Relaxed structures: Nb2Co3Al

Films of Nb2Co3Al with (10-10) faces were cut to different thicknesses. Each has the bulk's composition, and bare surfaces. Indices refer to the conventional cell of the ordered crystal (P63/mmc). The in-plane lattice was held at the bulk's, and all atoms relaxed.

The (10-10) surface of Nb2Co3Al (P63/mmc), 4.2 Å film, relaxed in r2SCAN:
12
Lattice="4.8789 0 0 0 7.5754 0 0 0 15.9096" pbc="T T F"
Co 2.439 1.894 6.493
Nb 0 0.389 6.739
Nb 0 3.399 6.739
Co 1.164 5.682 7.382
Co 3.715 5.682 7.382
Al 2.439 0 7.955
Al 2.439 3.788 7.955
Co 1.164 1.894 8.527
Co 3.715 1.894 8.527
Nb 0 4.177 9.17
Nb 0 7.186 9.17
Co 2.439 5.682 9.417

The (10-10) surface of Nb2Co3Al (P63/mmc), 4.2 Å film, relaxed in PBEsol:
12
Lattice="4.8608 0 0 0 7.531 0 0 0 15.9096" pbc="T T F"
Co 2.43 1.883 6.496
Nb 0 0.414 6.74
Nb 0 3.351 6.74
Co 1.15 5.648 7.372
Co 3.71 5.648 7.372
Al 2.43 0 7.955
Al 2.43 3.766 7.955
Co 1.15 1.883 8.538
Co 3.71 1.883 8.538
Nb 0 4.18 9.17
Nb 0 7.117 9.17
Co 2.43 5.648 9.414

The (10-10) surface of Nb2Co3Al (P63/mmc), 8.4 Å film, relaxed in r2SCAN:
24
Lattice="4.8789 0 0 0 7.5754 0 0 0 20.119" pbc="T T F"
Co 2.439 1.894 6.51
Nb 0 0.679 6.608
Nb 0 3.108 6.608
Co 1.073 5.682 7.396
Co 3.806 5.682 7.396
Al 2.439 3.808 7.868
Al 2.439 7.556 7.868
Co 1.212 1.894 8.666
Co 3.667 1.894 8.666
Nb 0 4.217 9.357
Co 2.439 5.682 9.417
Nb 0 7.146 9.357
Co 0 1.894 10.702
Nb 2.439 0.43 10.762
Nb 2.439 3.358 10.762
Co 1.228 5.682 11.453
Co 3.651 5.682 11.453
Al 0 0.02 12.251
Al 0 3.768 12.251
Co 1.367 1.894 12.723
Co 3.512 1.894 12.723
Nb 2.439 4.467 13.511
Nb 2.439 6.896 13.511
Co 0 5.682 13.609

The (10-10) surface of Nb2Co3Al (P63/mmc), 8.4 Å film, relaxed in PBEsol:
24
Lattice="4.8608 0 0 0 7.531 0 0 0 20.119" pbc="T T F"
Co 2.43 1.883 6.516
Nb 0 0.66 6.637
Nb 0 3.106 6.637
Co 1.076 5.648 7.399
Co 3.784 5.648 7.399
Al 2.43 3.781 7.871
Al 2.43 7.516 7.871
Co 1.201 1.883 8.672
Co 3.659 1.883 8.672
Nb 0 4.195 9.362
Co 2.43 5.648 9.416
Nb 0 7.102 9.362
Co 0 1.883 10.703
Nb 2.43 0.429 10.757
Nb 2.43 3.336 10.757
Co 1.229 5.648 11.447
Co 3.632 5.648 11.447
Al 0 0.015 12.248
Al 0 3.75 12.248
Co 1.354 1.883 12.72
Co 3.507 1.883 12.72
Nb 2.43 4.425 13.482
Nb 2.43 6.871 13.482
Co 0 5.648 13.603

The (10-10) surface of Nb2Co3Al (P63/mmc), 12.6 Å film, relaxed in r2SCAN:
36
Lattice="4.8789 0 0 0 7.5754 0 0 0 24.3284" pbc="T T F"
Co 2.439 1.894 6.508
Nb 0 0.67 6.612
Nb 0 3.118 6.612
Co 1.082 5.682 7.374
Co 3.797 5.682 7.374
Al 2.439 3.806 7.867
Al 2.439 7.557 7.867
Co 1.207 1.894 8.669
Co 3.672 1.894 8.669
Nb 0 4.237 9.342
Nb 0 7.126 9.342
Co 2.439 5.682 9.412
Co 0 1.894 10.702
Nb 2.439 0.448 10.751
Nb 2.439 3.34 10.751
Co 1.259 5.682 11.458
Co 3.62 5.682 11.458
Al 0 0 12.164
Al 0 3.788 12.164
Co 1.259 1.894 12.871
Co 3.62 1.894 12.871
Nb 2.439 4.236 13.577
Co 0 5.682 13.626
Nb 2.439 7.127 13.577
Co 2.439 1.894 14.917
Nb 0 0.449 14.987
Nb 0 3.338 14.987
Co 1.207 5.682 15.659
Co 3.672 5.682 15.659
Al 2.439 0.018 16.462
Al 2.439 3.769 16.462
Co 1.082 1.894 16.955
Co 3.797 1.894 16.955
Nb 0 4.457 17.716
Nb 0 6.906 17.716
Co 2.439 5.682 17.82

The (10-10) surface of Nb2Co3Al (P63/mmc), 12.6 Å film, relaxed in PBEsol:
36
Lattice="4.8608 0 0 0 7.531 0 0 0 24.3284" pbc="T T F"
Co 2.43 1.883 6.519
Nb 0 0.648 6.65
Nb 0 3.118 6.65
Co 1.087 5.648 7.382
Co 3.774 5.648 7.382
Al 2.43 3.779 7.88
Al 2.43 7.518 7.88
Co 1.199 1.883 8.681
Co 3.662 1.883 8.681
Nb 0 4.215 9.356
Co 2.43 5.648 9.419
Nb 0 7.082 9.356
Co 0 1.883 10.704
Nb 2.43 0.442 10.756
Nb 2.43 3.324 10.756
Co 1.259 5.648 11.461
Co 3.602 5.648 11.461
Al 0 0 12.164
Al 0 3.766 12.164
Co 1.259 1.883 12.867
Co 3.602 1.883 12.867
Nb 2.43 4.207 13.572
Co 0 5.648 13.624
Nb 2.43 7.089 13.572
Co 2.43 1.883 14.91
Nb 0 0.449 14.973
Nb 0 3.316 14.973
Co 1.199 5.648 15.647
Co 3.662 5.648 15.647
Al 2.43 0.013 16.448
Al 2.43 3.752 16.448
Co 1.087 1.883 16.946
Co 3.774 1.883 16.946
Nb 0 4.413 17.678
Nb 0 6.883 17.678
Co 2.43 5.648 17.81
